Orthorhombic Zn2LaPtAl3Ge2 from first principles

Zn2LaPtAl3Ge2 was built from Mg2LaPtAl3Ge2 (Amm2) by replacing Mg by Zn.

We optimised the atoms and lattice with plane-wave r2SCAN in our DFT code, keeping the symmetry. For comparison we relaxed it with PBEsol (our DFT code).

Computing times, on virtual CPUs of a shared AMD EPYC server
Method | k-points | One run
r2SCAN (our DFT code) | 7×5×5 | 74 s on 1 CPU
PBEsol (our DFT code) | 7×5×5 | 37 s on 1 CPU
MS2 (GPAW) | 7×5×5 | not given
HSE06 (our DFT code) | 7×5×5 | 2.1 min on 4 CPUs
One run is the wall time to compute the 9-atom cell from scratch, at fixed geometry with those k-points, plus any analysis of its bands, orbitals and charges, which differs between methods.

The resistivity is only the part that phonons cause in a perfect, ordered crystal, by the Boltzmann equation with harmonic phonons and no thermal expansion. In tests, half of 74 compounds measured 1.1 to 2 times r2SCAN's value, or 1.2 to 2.1 times PBEsol's, in part from their defects. A quarter measured more, carbides often several times as much, and a few about a third less than was computed. Spin-orbit coupling is left out, and can matter with Pt: in tests with Ta, W, Re, Ir and Pt, leaving it out put the resistivity 4 to 36% low. The mean over directions is the inverse of the mean conductivity, and is near a polycrystal's value.

The crystal is orthorhombic (Amm2). Its primitive cell in JSON:
{"lattice_angstrom": [[4.2385, 0.0, 0.0], [0.0, 5.9362, 3.4712], [0.0, -5.9362, 3.4712]], "species": ["Zn", "Zn", "Al", "Al", "Al", "Ge", "Ge", "La", "Pt"], "fractional": [[0.0, 0.7202, 0.2916], [0.0, 0.2916, 0.7202], [0.5, 0.6927, 0.6927], [0.5, 0.4598, 0.2303], [0.5, 0.2303, 0.4598], [0.5, 0.1509, 0.8002], [0.5, 0.8002, 0.1509], [0.0, 0.0268, 0.0268], [0.0, 0.4806, 0.4806]]}

At 0 K, r2SCAN finds no imaginary vibration in a supercell of 108 atoms.

Method | Formation energy (eV/atom) | Volume per atom (Å³) | Resistivity from phonons at 300 K (mean over directions), in μΩ cm | Bulk modulus (GPa)
r2SCAN | −0.503 | 19.41 | n/a | n/a
PBEsol | −0.461 | 18.84 | 39.3 | 74

It has no band gap in r2SCAN. It has none in HSE06 either. VdW-DF2 in the program VASP disagrees on the volume per atom, giving 21.68 Å³.